Computed properties of CdAu2Ag6Zn3 (C2/m)

CdAu2Ag6Zn3 was built from AuCu2Zn (P4/mmm) by replacing Cu by Ag, then replacing 33.3% of the Au by Cd in an ordered pattern.

Structure relaxed by r2SCAN in a DFT program. Relaxed separately: the hybrid HSE06, PBEsol and the machine-learned potential PET-OMat-S.

Computing times, on virtual CPUs of a shared AMD EPYC server
Method | k-points | One run
r2SCAN | 9×9×6 | 2.5 min on 2 CPUs
PBEsol | 9×9×6 | 97 s on 2 CPUs
r2SCAN+SOC | 9×9×6 | 84 s on 12 CPUs
HSE12s | 9×9×6 | 86 s on 16 CPUs
HSE06 | 9×9×6 | 78 s on 16 CPUs
PET-OMat-S | n/a | under 1 s on 1 CPU
One run is the wall time to compute the 12-atom cell from scratch, at fixed geometry with those k-points, plus any analysis of its bands, orbitals and charges, which differs between methods.

HSE06 tends to make a metal's bands too wide and its moments too large, so a GGA is often nearer to measurement. The density of states is a broadened average over interpolated bands, and can be 20% or more from the value at the Fermi level itself.

The crystal is monoclinic (C2/m). Its primitive cell in fractional coordinates:
a, b, c = 5.692, 5.777, 7.032 Å; α, β, γ = 88.61°, 90°, 119.51°
Ag 0.5 0.5 0
Ag 0.8308 0.1623 0.3324
Ag 0.1692 0.8377 0.6676
Ag 0 0.5 0
Ag 0.3315 0.1623 0.3324
Ag 0.6685 0.8377 0.6676
Zn 0.8263 0.6525 0.3461
Zn 0.1737 0.3475 0.6539
Zn 0.5 0 0
Cd 0 0 0
Au 0.3326 0.6652 0.3313
Au 0.6674 0.3348 0.6687

Formation energy (eV/atom): r2SCAN gives −0.064, HSE06 gives −0.087, PBEsol gives −0.082, PET-OMat-S gives −0.087
Volume per atom (Å³): r2SCAN gives 16.76, HSE06 gives 17.14, PBEsol gives 16.27, PET-OMat-S gives 17.36
Bulk modulus (GPa): PET-OMat-S gives 89
Density of states within 0.4 eV of E_F (states/eV per atom): r2SCAN gives 0.26, HSE06 gives 0.23, PBEsol gives 0.27

It has no band gap in r2SCAN. It has none in HSE12s or HSE06 either.

At 0 K, r2SCAN finds no imaginary vibration at the zone centre, though PET-OMat-S finds a vibration that is very soft or unstable. Its r2SCAN energy of mixing from AuAg2Zn and CdAg2Zn in the P4/mmm structure is +3 meV/atom.